Trigonal Mg2Zn4Se5Te from first principles

This crystal was derived from Mg2Cd4Se5Te (P3m1; itself made from CdSe by substitution) by replacing Cd by Zn.

The geometry is from r2SCAN (our DFT code, 500 eV cutoff) under symmetry constraints. Single-point runs followed with G0W0@HSE06 (VASP). Values from PBEsol (our DFT code) follow a separate relaxation.

Computing times, on virtual CPUs of a shared AMD EPYC server
Method | k-points | One run
r2SCAN (our DFT code) | 7×7×1 | 65 s on 1 CPU
PBEsol (our DFT code) | 7×7×1 | 40 s on 1 CPU
r2SCAN+SOC (our DFT code) | 7×7×1 | 64 s on 2 CPUs
MGGAC (VASP) | 7×7×1 | not given
HISS (our DFT code) | 4×4×1 | 96 s on 1 CPU
HSE06 (our DFT code) | 4×4×1 | 46 s on 2 CPUs
G0W0@HSE06 (VASP) | 3×3×1 | not given
evGW0@r2SCAN (VASP) | 3×3×1 | not given
One run is the wall time to compute the 12-atom cell from scratch, at fixed geometry with those k-points, plus any analysis of its bands, orbitals and charges, which differs between methods. Semilocal runs correct the energies, forces and stresses of HISS (our DFT code) and HSE06 (our DFT code) for a coarse k-mesh, and a single run's time leaves them out.

The G0W0@HSE06 gap is rough, as its basis and k-mesh aren't fully converged. Spin-orbit coupling is left out of the properties listed below, though the crystal holds Te.

The crystal is trigonal (P3m1). Its primitive cell in fractional coordinates:
a, b, c = 4.124, 4.124, 20.318 Å; α, β, γ = 90°, 90°, 120°
Mg 0 0 0.1571
Mg 0.6667 0.3333 0.6683
Se 0.6667 0.3333 0.1137
Se 0 0 0.6248
Se 0.6667 0.3333 0.4662
Se 0 0 0.9551
Se 0.6667 0.3333 0.7957
Zn 0.6667 0.3333 0.3455
Zn 0 0 0.5037
Zn 0 0 0.8338
Zn 0.6667 0.3333 0.9926
Te 0 0 0.2952

At 0 K, r2SCAN finds no imaginary vibration at the zone centre, though PBEsol finds a vibration that is very soft or unstable.

Property | r2SCAN | G0W0@HSE06 | PBEsol
Band gap (eV) | 1.23 | 2.24 | 0.66
Formation energy (eV/atom) | −0.976 | n/a | −0.776
Volume per atom (Å³) | 24.94 | n/a | 24.57
Bulk modulus (GPa) | n/a | n/a | 55

In r2SCAN the gap is direct; the valence edge is mainly Te p; the conduction edge is mainly Zn s and Se s. The self-consistent evGW0@r2SCAN in the program VASP gives a band gap of 2.18 eV. Local-orbital vdW-DF in the program SIESTA disagrees on the volume per atom, giving 26.92 Å³.